Monoclinic Mn2PtNi6 from first principles

This crystal was derived from Co2PtNi6 (C2/m) by replacing Co by Mn.

VASP relaxed the cell in PBEsol, with PBE PAW potentials (Mn_pv, Ni, Pt), a 500 eV cutoff, Gaussian smearing of 0.1 eV. That geometry also served for r2SCAN (VASP). A copy was also relaxed with the machine-learned potential PET-OMat-S.

Computing times, on virtual CPUs of a shared AMD EPYC server
Method | k-points | One run
PBEsol (VASP) | 10×10×5 | not given
r2SCAN (VASP) | 10×10×5 | not given
PET-OMat-S | n/a | under 1 s on 1 CPU
PBEsol+DMFT (w2dynamics) | 10×10×10 | 20 min on 16 CPUs
One run is the wall time to compute the 9-atom cell from scratch, at fixed geometry with those k-points, plus any analysis of its bands, orbitals and charges, which differs between methods. DMFT's k-points and times are for primitive cells, which can have fewer atoms, and one run covers its bands and all the iterations of its loop.

The formation energy's elemental references include antiferromagnetic fcc Mn. The density of states is a broadened average over interpolated bands, and can be 20% or more from the value at the Fermi level itself. The spins were started parallel, and another order may lie lower.

Monoclinic, C2/m (No. 12), with a = 7.996 Å, b = 3.569 Å, c = 7.554 Å, β = 108.7°
Mn 4i (0.674, 0, 0.232)
Ni 4i (0.002, 0, 0.342), 4i (0.338, 0, 0.448), 4i (0.335, 0, 0.118)
Pt 2a (0, 0, 0)

Property | PBEsol | PET-OMat-S | r2SCAN
Formation energy (eV/atom) | −0.076 | −0.117 | n/a
Spin moment per atom (μB) | 1.04 | n/a | 1.32
Volume per atom (Å³) | 11.35 | 11.22 | n/a
Bulk modulus (GPa) | n/a | 181 | n/a
Density of states within 0.4 eV of E_F (states/eV per atom) | 1.39 | n/a | 0.77

It has no band gap in PBEsol, and the states at the Fermi level are mainly Ni d. Dynamical mean-field theory (PBEsol+DMFT in w2dynamics; U = 6 eV and J = 0.76 eV on Mn d; U = 8.5 eV and J = 0.93 eV on Ni d) describes the paramagnet at 600 K. Such results depend on U and J. The paramagnet is a metal whose carriers scatter off the localised d electrons of Mn, so no mass enhancement is given. It has unscreened d moments of up to 3.4 μB.

At 0 K, PET-OMat-S finds no imaginary vibration in a supercell of 36 atoms.